Relaxed structures: Sn2SeTe

Hydrostatic pressure was applied to Sn2SeTe. The atoms and the lattice relaxed at each pressure.

Sn2SeTe (R-3m), at 1.5 GPa, relaxed in PBEsol (VASP):
{"group": "R-3m", "cell": {"a": 4.294, "c": 20.898}, "sites": [["Se", "3b", 0, 0, 0.5], ["Sn", "6c", 0, 0, 0.2441], ["Te", "3a", 0, 0, 0]]}

Sn2SeTe (R-3m), at 3 GPa, relaxed in PBEsol (VASP):
{"group": "R-3m", "cell": {"a": 4.261, "c": 20.699}, "sites": [["Se", "3b", 0, 0, 0.5], ["Sn", "6c", 0, 0, 0.2441], ["Te", "3a", 0, 0, 0]]}

Sn2SeTe (R-3m), at 6 GPa, relaxed in PBEsol (VASP):
{"group": "R-3m", "cell": {"a": 4.205, "c": 20.359}, "sites": [["Se", "3b", 0, 0, 0.5], ["Sn", "6c", 0, 0, 0.2439], ["Te", "3a", 0, 0, 0]]}
